Computed properties of MgFeC2O6 (R-3)

The starting structure is Materials Project mp-1222048.

Method
The geometry is from r2SCAN (VASP, 520 eV cutoff) under symmetry constraints. Single-point runs followed with the hybrid HSE06 (VASP). Values from PBEsol (VASP) and the machine-learned potential MACE-MPA-0 follow a separate relaxation.

Computing times, on virtual CPUs of a shared Intel Xeon server
Method | k-points | One run
r2SCAN (VASP) | 7×7×7 | not given
PBEsol (VASP) | 7×7×7 | not given
LAK (VASP) | 7×7×7 | not given
TASK (GPAW) | 7×7×7 | 8.5 min on 8 CPUs
B3PW91 (VASP) | 4×4×4 | not given
HSE06 (VASP) | 4×4×4 | not given
MACE-MPA-0 | n/a | under 1 s on 1 CPU
PBEsol+DMFT (w2dynamics) | 10×10×10 | not given
One run is the wall time to compute the 10-atom cell from scratch, at fixed geometry with those k-points, plus any analysis of its bands, orbitals and charges, which differs between methods. DMFT's k-points and times are for primitive cells, which can have fewer atoms, and one run covers its bands and all the iterations of its loop.

The formation energy's elemental references include diamond-cubic C. Bulk MgFeC2O6 was computed with parallel spins. At its relaxed geometry under PBEsol, one antiparallel start ends within 15 meV per magnetic atom, so the true order is left open.

Structure
Trigonal, R-3 (No. 148, hexagonal axes), with a = 4.666 Å, c = 14.973 Å
C 6c (0, 0, 0.2509)
O 18f (0.3867, 0.0603, 0.0824)
Mg 3a (0, 0, 0)
Fe 3b (0, 0, 1/2)

Mg has 6 O at 2.09 Å; Fe has 6 O at 2.14 Å; C has 3 O at 1.29 Å.

Stability
At 0 K, MACE-MPA-0 finds no imaginary vibration in a supercell of 80 atoms.

Properties
Property | Method and value
Band gap (eV) | r2SCAN gives 0.00, HSE06 gives 3.86, PBEsol gives 0.00
Formation energy (eV/atom) | r2SCAN gives −1.833, PBEsol gives −1.684
Spin moment per atom (μB) | r2SCAN gives 0.40, HSE06 gives 0.40, PBEsol gives 0.40
Volume per atom (Å³) | r2SCAN gives 9.41, PBEsol gives 9.35, MACE-MPA-0 gives 9.88
Bulk modulus (GPa) | MACE-MPA-0 gives 107
Shear modulus (GPa) | MACE-MPA-0 gives 46

It has no band gap in r2SCAN. PBEsol in the program GPAW has no result, as it failed a test of convergence. LDA in the program GPAW has no result, as it didn't converge within the allowed steps. Dynamical mean-field theory (PBEsol+DMFT in w2dynamics; U = 7.2 eV and J = 0.82 eV on Fe d; a static U of 8 eV on O p) describes the paramagnet at 600 K. Such results depend on U and J, and a gap is typically 0.6 eV off. The paramagnet is an insulator, whose states are 96% Fe d just below the gap and 6% just above. It has a gap of about 3.2 eV and unscreened d moments of up to 3.9 μB.